Crystal record: Y4Si5Ge3 (C2)

Y4Si5Ge3 was derived from YSi2 (I41/amd) by replacing 37.5% of the Si by Sn in an ordered pattern, then replacing Sn by Ge.

We optimised the atoms and lattice with plane-wave r2SCAN, keeping the symmetry. For comparison we relaxed it with the hybrid HSE06, PBEsol and the machine-learned potential SevenNet-l3i5.

Computing times, on virtual CPUs of a shared AMD EPYC server
Method | k-points | One run
r2SCAN | 6×6×6 | 2.8 min on 1 CPU
PBEsol | 6×6×6 | 98 s on 1 CPU
r2SCAN+SOC | 6×6×6 | 2.3 min on 4 CPUs
HSE06 | 6×6×6 | 1.7 min on 8 CPUs
SevenNet-l3i5 | n/a | under 1 s on 1 CPU
One run is the wall time to compute the 12-atom cell from scratch, at fixed geometry with those k-points, plus any analysis of its bands, orbitals and charges, which differs between methods.

HSE06 tends to make a metal's bands too wide and its moments too large, so a GGA is often nearer to measurement. The density of states is a broadened average over interpolated bands, and can be 20% or more from the value at the Fermi level itself.

data_Y4Si5Ge3
_symmetry_space_group_name_H-M 'C2'
_symmetry_Int_Tables_number 5
_cell_length_a 5.614
_cell_length_b 15.338
_cell_length_c 5.613
_cell_angle_alpha 90
_cell_angle_beta 91.32
_cell_angle_gamma 90
loop_
_atom_site_label
_atom_site_fract_x
_atom_site_fract_y
_atom_site_fract_z
Si1 0 0.9271 0
Si2 0 0.4206 0.5
Ge1 0.2469 0.8295 0.2477
Si3 0.2443 0.1657 0.7554
Ge2 0 0.583 0.5
Si4 0 0.083 0
Y1 0.249 0.2456 0.2507
Y2 0 0.0023 0.5
Y3 0 0.5024 0

At 0 K, SevenNet-l3i5 finds no imaginary vibration in a supercell of 48 atoms.

Property | Method and value
Formation energy (eV/atom) | r2SCAN gives −0.558, HSE06 gives −0.547, PBEsol gives −0.600, SevenNet-l3i5 gives −0.529
Volume per atom (Å³) | r2SCAN gives 20.13, HSE06 gives 20.05, PBEsol gives 19.61, SevenNet-l3i5 gives 20.58
Bulk modulus (GPa) | SevenNet-l3i5 gives 78
Density of states within 0.4 eV of E_F (states/eV per atom) | r2SCAN gives 0.35, HSE06 gives 0.30, PBEsol gives 0.38

It has no band gap in r2SCAN, and the states at the Fermi level are mainly Y d and Si p. It has none in HSE06 either.